Relaxed structures from a DFT study of S on P's site in GaP (F-43m)

They can include metastable forms, forms that only their symmetry keeps from distorting, and reference structures, such as a clean host or a free molecule. Many lattices were held, and may come from another functional.

A supercell with the defect (32 Ga, 31 P and 1 S atoms, charge +1), relaxed in r2SCAN:
64
Lattice="0 10.9335 0 -10.9335 0 0 0 0 10.9335" pbc="T T T"
Ga -5.456 -0.001 0.001
Ga -2.745 2.733 0.001
Ga -0.001 5.477 0.001
Ga -8.201 8.188 0.001
S -9.566 1.367 1.366
P -4.099 1.367 1.366
P -6.833 4.101 1.379
P -1.366 4.101 1.353
P -9.566 6.834 1.366
P -4.099 6.834 1.366
P -6.833 9.567 1.353
P -1.366 9.567 1.379
Ga -2.745 -0.001 2.734
Ga -5.456 2.733 2.734
Ga -8.201 5.477 2.734
Ga -2.736 5.468 2.739
Ga -5.466 8.198 2.739
Ga -0.001 8.188 2.734
Ga -0.051 2.783 2.784
Ga -8.151 10.883 2.784
P -6.833 1.38 4.1
P -1.366 1.354 4.1
P -9.553 4.101 4.1
P -4.099 4.102 4.1
P -6.832 6.834 4.1
P -1.367 6.834 4.1
P -9.579 9.567 4.1
P -4.099 9.566 4.1
Ga -0.001 -0.001 5.479
Ga -8.201 2.733 5.479
Ga -2.736 2.738 5.469
Ga -5.465 5.468 5.469
Ga -0.006 5.468 5.469
Ga -8.195 8.198 5.469
Ga -2.736 8.198 5.469
Ga -5.466 10.927 5.469
P -9.566 1.367 6.833
P -4.099 1.367 6.833
P -6.832 4.102 6.833
P -1.367 4.102 6.833
P -9.566 6.834 6.833
P -4.099 6.834 6.833
P -6.832 9.566 6.833
P -1.367 9.567 6.833
Ga -8.201 -0.001 8.19
Ga -5.466 2.738 8.199
Ga -0.001 2.733 8.19
Ga -8.195 5.468 8.199
Ga -2.736 5.468 8.199
Ga -5.466 8.198 8.199
Ga -0.006 8.198 8.199
Ga -2.736 10.927 8.199
P -6.833 1.354 9.566
P -1.366 1.38 9.566
P -9.579 4.101 9.566
P -4.099 4.102 9.565
P -6.832 6.834 9.565
P -1.367 6.834 9.565
P -9.553 9.567 9.566
P -4.099 9.567 9.565
Ga -8.15 2.783 10.884
Ga -5.466 5.468 10.929
Ga -2.736 8.198 10.929
Ga -0.051 10.883 10.884

A supercell with the defect (108 Ga, 107 P and 1 S atoms, charge +1), relaxed in r2SCAN:
216
Lattice="0 16.4002 0 -16.4002 0 0 0 0 16.4002" pbc="T T T"
Ga -10.917 0.001 0.001
Ga -2.75 2.732 0.001
Ga -5.468 5.468 0
Ga 0.001 5.484 0.001
Ga -8.2 8.2 -0.001
Ga -2.735 8.202 0
Ga -10.932 10.932 0
Ga -5.467 10.934 -0.001
Ga -13.668 13.65 0.001
Ga -8.199 13.665 0
S -15.032 1.368 1.366
P -9.559 1.367 1.367
P -4.107 1.367 1.367
P -12.3 4.1 1.38
P -6.833 4.101 1.367
P -1.366 4.1 1.353
P -15.033 6.841 1.366
P -9.569 6.832 1.367
P -4.098 6.831 1.366
P -12.299 9.567 1.367
P -6.833 9.567 1.367
P -1.368 9.567 1.367
P -15.034 12.293 1.367
P -9.569 12.302 1.366
P -4.098 12.302 1.368
P -12.3 15.034 1.353
P -6.833 15.032 1.367
P -1.367 15.033 1.381
Ga -2.751 0.001 2.733
Ga -10.917 2.733 2.732
Ga -5.472 2.736 2.736
Ga -13.668 5.484 2.732
Ga -8.199 5.468 2.733
Ga -2.737 5.47 2.74
Ga -10.932 8.202 2.733
Ga -5.467 8.2 2.734
Ga -0.002 8.205 2.736
Ga -13.665 10.928 2.736
Ga -8.2 10.934 2.734
Ga -2.735 10.932 2.733
Ga 0 13.649 2.733
Ga -10.93 13.663 2.74
Ga -5.469 13.665 2.733
Ga -8.195 16.398 2.736
Ga -0.052 2.784 2.785
Ga -13.616 16.348 2.785
P -12.3 1.38 4.1
P -6.833 1.367 4.101
P -1.367 1.352 4.1
P -15.02 4.1 4.1
P -9.565 4.102 4.101
P -4.101 4.099 4.1
P -12.299 6.835 4.101
P -6.833 6.833 4.1
P -1.366 6.834 4.1
P -15.034 9.567 4.101
P -9.567 9.567 4.1
P -4.1 9.566 4.1
P -12.301 12.299 4.1
P -6.834 12.3 4.1
P -1.369 12.298 4.102
P -15.048 15.033 4.1
P -9.566 15.034 4.1
P -4.102 15.031 4.102
Ga -5.469 0 5.469
Ga 0.001 0.001 5.484
Ga -13.668 2.732 5.483
Ga -8.199 2.733 5.468
Ga -2.737 2.74 5.47
Ga -10.932 5.468 5.468
Ga -5.468 5.469 5.469
Ga -0.006 5.47 5.47
Ga -13.667 8.202 5.468
Ga -8.2 8.201 5.467
Ga -2.735 8.201 5.469
Ga -10.931 10.932 5.469
Ga -5.468 10.933 5.468
Ga 0 10.932 5.469
Ga -13.66 13.663 5.47
Ga -8.199 13.665 5.469
Ga -2.735 13.665 5.469
Ga -10.93 16.394 5.47
P -15.034 1.367 6.841
P -9.569 1.368 6.831
P -4.098 1.365 6.832
P -12.299 4.102 6.835
P -6.833 4.1 6.833
P -1.366 4.099 6.834
P -15.033 6.831 6.831
P -9.567 6.834 6.833
P -4.1 6.834 6.834
P -12.3 9.567 6.833
P -6.834 9.567 6.834
P -1.367 9.566 6.834
P -15.035 12.302 6.832
P -9.567 12.3 6.834
P -4.101 12.3 6.834
P -12.301 15.034 6.834
P -6.834 15.033 6.834
P -1.369 15.031 6.836
Ga -8.2 -0.001 8.2
Ga -2.735 0 8.202
Ga -10.932 2.733 8.201
Ga -5.467 2.734 8.2
Ga -0.002 2.736 8.205
Ga -13.667 5.468 8.201
Ga -8.199 5.468 8.2
Ga -2.735 5.469 8.201
Ga -10.932 8.201 8.2
Ga -5.467 8.201 8.201
Ga -0.001 8.2 8.2
Ga -13.666 10.934 8.2
Ga -8.199 10.933 8.201
Ga -2.734 10.933 8.201
Ga -10.931 13.665 8.201
Ga -5.468 13.666 8.201
Ga 0 13.665 8.202
Ga -13.665 16.398 8.205
P -12.299 1.367 9.567
P -6.833 1.367 9.567
P -1.368 1.367 9.567
P -15.033 4.101 9.567
P -9.567 4.1 9.567
P -4.1 4.1 9.567
P -12.3 6.834 9.567
P -6.833 6.834 9.567
P -1.367 6.833 9.567
P -15.034 9.567 9.567
P -9.567 9.567 9.567
P -4.1 9.567 9.567
P -12.3 12.3 9.567
P -6.834 12.3 9.567
P -1.367 12.3 9.567
P -15.034 15.032 9.567
P -9.567 15.034 9.567
P -4.1 15.033 9.567
Ga -10.932 0 10.932
Ga -5.467 -0.001 10.934
Ga -13.664 2.736 10.928
Ga -8.2 2.735 10.933
Ga -2.735 2.733 10.932
Ga -10.931 5.469 10.932
Ga -5.467 5.468 10.933
Ga 0 5.468 10.932
Ga -13.665 8.2 10.933
Ga -8.199 8.201 10.933
Ga -2.734 8.201 10.933
Ga -10.932 10.933 10.933
Ga -5.467 10.933 10.933
Ga -0.001 10.934 10.934
Ga -13.667 13.665 10.932
Ga -8.2 13.666 10.933
Ga -2.735 13.665 10.932
Ga -0.002 16.398 10.928
P -15.033 1.367 12.292
P -9.569 1.366 12.302
P -4.098 1.368 12.302
P -12.3 4.1 12.299
P -6.833 4.1 12.3
P -1.368 4.102 12.299
P -15.034 6.832 12.302
P -9.566 6.834 12.3
P -4.1 6.834 12.3
P -12.3 9.567 12.3
P -6.833 9.567 12.3
P -1.367 9.567 12.3
P -15.033 12.302 12.302
P -9.567 12.3 12.3
P -4.1 12.3 12.3
P -12.299 15.032 12.299
P -6.833 15.034 12.3
P -1.366 15.034 12.3
Ga -13.668 0.001 13.65
Ga 0.001 2.733 13.65
Ga -8.199 0 13.665
Ga -10.93 2.74 13.663
Ga -5.468 2.733 13.665
Ga -13.66 5.471 13.663
Ga -8.198 5.469 13.664
Ga -2.735 5.468 13.665
Ga -10.931 8.202 13.664
Ga -5.467 8.201 13.666
Ga 0 8.202 13.665
Ga -13.667 10.932 13.665
Ga -8.199 10.933 13.666
Ga -2.735 10.932 13.665
Ga -10.932 13.666 13.665
Ga -5.468 13.665 13.665
Ga -0.006 13.663 13.664
Ga -2.737 16.394 13.664
P -12.3 1.354 15.033
P -6.833 1.367 15.032
P -1.366 1.38 15.034
P -15.046 4.1 15.033
P -9.566 4.1 15.034
P -4.101 4.102 15.032
P -12.3 6.835 15.034
P -6.833 6.834 15.033
P -1.368 6.835 15.032
P -15.033 9.567 15.032
P -9.567 9.567 15.033
P -4.1 9.567 15.034
P -12.299 12.299 15.032
P -6.833 12.3 15.034
P -1.366 12.299 15.034
P -15.02 15.034 15.034
P -9.565 15.032 15.032
P -4.101 15.034 15.034
Ga -13.615 2.785 16.349
Ga -0.052 16.348 16.349
Ga -8.195 2.736 16.398
Ga -10.93 5.471 16.393
Ga -13.664 8.206 16.398
Ga -0.002 10.928 16.398
Ga -2.737 13.663 16.394
Ga -5.472 16.398 16.398

A supercell with the defect (32 Ga, 31 P and 1 S atoms, charge +1), relaxed in HSE06 with r2SCAN's correction to the forces for the k-mesh:
64
Lattice="0 10.9251 0 -10.9251 0 0 0 0 10.9251" pbc="T T T"
Ga -5.452 -0.001 0
Ga -2.743 2.731 0
Ga -0.001 5.474 0
Ga -8.194 8.182 0
S -9.559 1.366 1.365
P -4.097 1.366 1.365
P -6.828 4.097 1.378
P -1.365 4.097 1.352
P -9.559 6.829 1.365
P -4.096 6.829 1.365
P -6.828 9.56 1.352
P -1.365 9.56 1.378
Ga -2.743 0 2.732
Ga -5.452 2.731 2.732
Ga -8.194 5.474 2.732
Ga -2.733 5.464 2.737
Ga -5.461 8.192 2.737
Ga 0 8.182 2.732
Ga -0.049 2.78 2.78
Ga -8.145 10.876 2.78
P -6.828 1.379 4.097
P -1.365 1.353 4.096
P -9.546 4.097 4.097
P -4.096 4.098 4.097
P -6.827 6.829 4.097
P -1.366 6.829 4.097
P -9.572 9.56 4.096
P -4.096 9.559 4.097
Ga 0 0 5.474
Ga -8.194 2.731 5.474
Ga -2.733 2.736 5.465
Ga -5.461 5.464 5.465
Ga -0.006 5.464 5.465
Ga -8.189 8.192 5.465
Ga -2.733 8.192 5.465
Ga -5.461 10.919 5.465
P -9.559 1.366 6.828
P -4.096 1.366 6.828
P -6.827 4.098 6.828
P -1.366 4.098 6.827
P -9.559 6.829 6.828
P -4.096 6.829 6.828
P -6.827 9.559 6.828
P -1.366 9.559 6.828
Ga -8.194 -0.001 8.183
Ga -5.461 2.736 8.193
Ga -0.001 2.731 8.183
Ga -8.189 5.464 8.193
Ga -2.734 5.464 8.192
Ga -5.461 8.191 8.192
Ga -0.006 8.192 8.192
Ga -2.733 10.919 8.192
P -6.828 1.353 9.559
P -1.365 1.379 9.559
P -9.572 4.097 9.559
P -4.097 4.098 9.558
P -6.827 6.828 9.558
P -1.366 6.829 9.558
P -9.546 9.56 9.559
P -4.096 9.559 9.558
Ga -8.145 2.78 10.877
Ga -5.461 5.464 10.92
Ga -2.733 8.192 10.92
Ga -0.049 10.876 10.877

A supercell with the defect (32 Ga, 31 P and 1 S atoms, charge +1), relaxed in PBEsol with r2SCAN's correction to the forces for the k-mesh:
64
Lattice="0 10.9486 0 -10.9486 0 0 0 0 10.9486" pbc="T T T"
Ga -5.463 -0.001 0.001
Ga -2.749 2.737 0
Ga -0.001 5.486 0.001
Ga -8.212 8.199 0
S -9.579 1.37 1.367
P -4.105 1.369 1.368
P -6.842 4.107 1.382
P -1.368 4.107 1.354
P -9.579 6.844 1.368
P -4.105 6.844 1.368
P -6.842 9.581 1.354
P -1.369 9.58 1.383
Ga -5.463 2.737 2.738
Ga -8.212 5.486 2.738
Ga -2.739 5.474 2.743
Ga -5.474 8.21 2.743
Ga -0.001 8.199 2.738
Ga -2.75 10.947 2.738
Ga -0.048 2.783 2.785
Ga -8.166 10.901 2.785
P -6.842 1.383 4.105
P -1.369 1.355 4.106
P -9.565 4.107 4.105
P -4.105 4.108 4.106
P -6.841 6.844 4.106
P -1.369 6.843 4.107
P -9.594 9.58 4.106
P -4.106 9.579 4.107
Ga -8.212 2.737 5.487
Ga -2.739 2.742 5.476
Ga -5.473 5.476 5.477
Ga -0.006 5.474 5.476
Ga -8.207 8.21 5.476
Ga -2.74 8.209 5.477
Ga -5.474 10.943 5.476
Ga -0.001 10.948 5.487
P -9.579 1.369 6.842
P -4.105 1.369 6.842
P -6.841 4.108 6.842
P -1.369 4.108 6.842
P -9.58 6.844 6.842
P -4.105 6.844 6.842
P -6.841 9.58 6.842
P -1.369 9.579 6.843
Ga -8.212 -0.001 8.2
Ga -5.474 2.742 8.211
Ga -0.001 2.737 8.2
Ga -8.207 5.475 8.211
Ga -2.74 5.476 8.21
Ga -5.473 8.209 8.21
Ga -0.006 8.21 8.211
Ga -2.739 10.943 8.211
P -6.842 1.355 9.579
P -1.368 1.384 9.579
P -9.593 4.107 9.579
P -4.105 4.108 9.578
P -6.841 6.843 9.578
P -1.369 6.844 9.578
P -9.565 9.581 9.579
P -4.105 9.58 9.578
Ga -8.165 2.784 10.902
Ga -5.474 5.475 10.944
Ga -2.739 8.21 10.944
Ga -0.047 10.901 10.903
